Hexagonal Sr3V7B2 from first principles

The starting structure is that of Y3Ni7B2 (P63/mmc), with Ni replaced by V, and Y replaced by Sr.

Method
VASP relaxed the atoms and the lattice in PBE, with PBE PAW potentials (B, V_pv, Sr_sv), a 520 eV cutoff, Gaussian smearing of 0.1 eV and 6×6×2 k-points along the computed cell's own vectors. The spins are collinear and spin–orbit coupling is left out, so no moment has an orbital part. An atom's moment is the part within a sphere round it, so the atoms' moments needn't add up to the cell's. In a test, such moments on V to Ni lay typically 0.2 to 0.4 μB from measured ordered moments. In a test, a search of spin orders like the one below ended with antiparallel spins for three in four known antiferromagnets, and with parallel ones for seven in eight ferromagnets.

Computing times, on virtual CPUs of a shared Intel Xeon server
Method | k-points | Work | Runs | Total CPU time
PBE (VASP) | 6×6×2 | 1 cell of 24 atoms, relaxed | 6 | 12 h
A total includes any relaxation, mostly from another method's geometry, and further runs for band edges, spin states, other properties or references, whose cells and meshes can differ.

The PBE formation energy is against the pure elements, each relaxed by the same method, and has no fitted corrections. In a test on known compounds, such values lay typically 0.05 eV per atom from measured enthalpies, and over 0.18 in one case of ten.

Structure
The crystal is hexagonal, P63/mmc (No. 194), with a = 5.609 Å, c = 16.312 Å. These and the sites are of the conventional cell, and the computed one has 24 atoms.

Element | Site | Position | Spin moment in PBE (μB)
B | 2c | 1/3, 2/3, 1/4 | 0.02
B | 2b | 0, 0, 1/4 | 0.01
V | 12k | 0.1617, 0.3234, 0.1592 | −0.04
V | 2a | 0, 0, 0 | 2.53
Sr | 4f | 2/3, 1/3, 0.0361 | 0.06
Sr | 2d | 2/3, 1/3, 1/4 | 0.01

Results
Net spin moment of the 24-atom cell: PBE gives 6.66 μB
Formation energy: PBE gives 0.492 eV/atom
Volume: PBE gives 18.52 Å³ per atom

In PBE the state given has parallel spins, and no gap or one of under 0.1 eV. Its spins started with sizes of 2.5 μB on V. The crystal was first relaxed from a start with parallel spins, and one other pattern of signs was then tried at that geometry. The first state is the one given. The other had antiparallel spins that cancel, and lay 3 meV per atom of V above it. So small a difference leaves the true order open. The relaxation kept the symmetry of the atoms and their starting spins. Any distortions of under 0.02 Å were then averaged out.

As the formation energy is positive, the crystal is unstable against its elements in this method.